HfZr3NbC3N2 (Imm2)

This crystal was modelled from Hf4NbC3N2 (Imm2; itself made from HfC by substitution) by replacing 75% of the Hf by Zr in an ordered pattern.

Method
r2SCAN: meta-GGA DFT (VASP), gave the structure
PBEsol: plane-wave DFT (VASP), relaxed for itself
PET-MAD-S 1.6: machine-learned potential, relaxed for itself

Computing times, on virtual CPUs of a shared Intel Xeon server
Method | k-points | One run
r2SCAN (VASP) | 9×9×9 | not given
r2SCAN (GPAW) | 9×9×9 | 33 min on 8 CPUs
PBEsol (VASP) | 9×9×9 | not given
PET-MAD-S 1.6 | n/a | under 1 s on 1 CPU
One run is the wall time to compute the 10-atom cell from scratch, at fixed geometry with those k-points, plus any analysis of its bands, orbitals and charges, which differs between methods.

The formation energy's elemental references include diamond-cubic C. The density of states is a broadened average over interpolated bands, and can be 20% or more from the value at the Fermi level itself.

Structure
The crystal is orthorhombic, Imm2 (No. 44), with a = 3.272 Å, b = 4.581 Å, c = 16.310 Å. Its sites are C 2b (0, 1/2, 0.3992), 2b (1/2, 0, 0.3038), 2b (1/2, 0, 0.0997); N 2b (0, 1/2, 0.0038), 2b (0, 1/2, 0.1952); Nb 2a (0, 0, 0.3963); Zr 2a (0, 0, 0.9992), 2a (0, 0, 0.8025), 2a (0, 0, 0.2015); Hf 2a (0, 0, 0.5988).

Stability
At 0 K, PET-MAD-S 1.6 finds no imaginary vibration in a supercell of 80 atoms.

Properties
Property | Method and value
Formation energy (eV/atom) | r2SCAN gives −1.398, PBEsol gives −1.311, PET-MAD-S 1.6 gives −1.382
Volume per atom (Å³) | r2SCAN gives 12.22, PBEsol gives 11.94, PET-MAD-S 1.6 gives 12.28
Bulk modulus (GPa) | PET-MAD-S 1.6 gives 234
Density of states within 0.4 eV of E_F (states/eV per atom) | r2SCAN gives 0.26, PBEsol gives 0.28

It has no band gap in r2SCAN, and the states at the Fermi level are mainly Zr d and Nb d.